Relaxed structures: MgSiP2

In MgSiP2, a fraction x of the Si atoms was replaced by Sn. Every composition used one cell of 8 atoms with 2 of these sites, and the atoms and the lattice relaxed.

Mg2SnSiP4 (I-4), relaxed in PBE (VASP):
{"group": "I-4", "cell": {"a": 5.828, "c": 10.971}, "sites": [["Mg", "2a", 0, 0, 0], ["Mg", "2c", 0, 0.5, 0.25], ["P", "8g", 0.2281, 0.7719, 0.6157], ["Si", "2b", 0, 0, 0.5], ["Sn", "2d", 0, 0.5, 0.75]]}
